Relaxed structures: BiFeO3

In BiFeO3, one O atom in 18 was replaced by Cl or As. All runs used one cell of 30 atoms, in which the atoms and the lattice relaxed.

BiFeO3 (R3c), spin-polarized, relaxed in PBEsol:
{"group": "R3c", "cell": {"a": 5.544, "c": 13.649}, "sites": [["Bi", "6a", 0, 0, 0.4958], ["Fe", "6a", 0, 0, 0.2225], ["O", "18b", 0.103, 0.3505, 0.2858]]}

Cl substituting for O in BiFeO3 (R3c), 1 in 18, spin-polarized, relaxed in PBEsol:
30
Lattice="-2.8045 4.8362 0.0973 2.8352 4.8531 -0.0421 0.3454 -0.0823 -14.1327" pbc="T T T"
O 0.109 4.613 -13.559
O -0.665 1.97 -13.53
O -0.776 7.518 -13.471
Fe 0.51 6.282 -12.685
Bi 0.515 3 -11.957
O -1.131 5.796 -11.315
O 1.688 5.239 -11.245
O 0.875 7.781 -11.129
Fe -2.275 4.638 -10.323
Bi 0.486 6.17 -9.633
Cl 1.581 3.514 -8.929
O -1.379 4.568 -8.592
O -0.535 1.714 -8.381
Fe -0.296 3.394 -7.465
Bi 0.058 0.287 -6.871
O 0.404 4.796 -6.254
O 1.095 2.124 -6.193
O 1.267 7.75 -6.111
Fe 0.056 6.497 -5.335
Bi 0.062 3.254 -4.466
O 1.628 6.072 -3.962
O -1.042 5.338 -3.898
O -0.357 7.989 -3.883
Fe -2.715 4.832 -3.022
Bi 0.12 6.454 -2.258
O 0.527 1.505 -1.692
O -1.564 3.696 -1.656
O 1.414 4.417 -1.71
Fe 0.145 3.225 -0.861
Bi -2.655 4.807 0.042

As substituting for O in BiFeO3 (R3c), 1 in 18, spin-polarized, relaxed in PBEsol:
30
Lattice="-2.809 4.8233 0.111 2.8005 4.8205 0.0004 0.2818 -0.1532 -14.1231" pbc="T T T"
O -0.703 1.9 -13.55
O 0.028 4.527 -13.523
O -0.816 7.406 -13.414
Fe 0.485 6.181 -12.623
Bi 0.494 2.929 -11.871
O 1.657 5.032 -11.373
O -1.172 5.681 -11.249
O 0.863 7.602 -11.115
Fe -2.374 4.467 -10.376
Bi 0.345 5.973 -9.504
As 1.617 3.369 -8.775
O -1.437 4.528 -8.665
O -0.628 1.75 -8.28
Fe -0.327 3.388 -7.522
Bi 2.655 4.987 -6.809
O 0.297 4.818 -6.307
O 1.071 2.17 -6.119
O -1.565 2.91 -6.064
Fe -0.062 6.49 -5.291
Bi -0.023 3.195 -4.456
O -1.081 5.351 -3.866
O 1.579 6.032 -3.938
O -0.365 7.965 -3.826
Fe 0.073 0.003 -3.106
Bi 0.07 6.427 -2.2
O 0.523 1.525 -1.69
O 1.395 4.398 -1.662
O -1.567 3.702 -1.64
Fe 0.115 3.217 -0.819
Bi -2.661 4.8 0.093
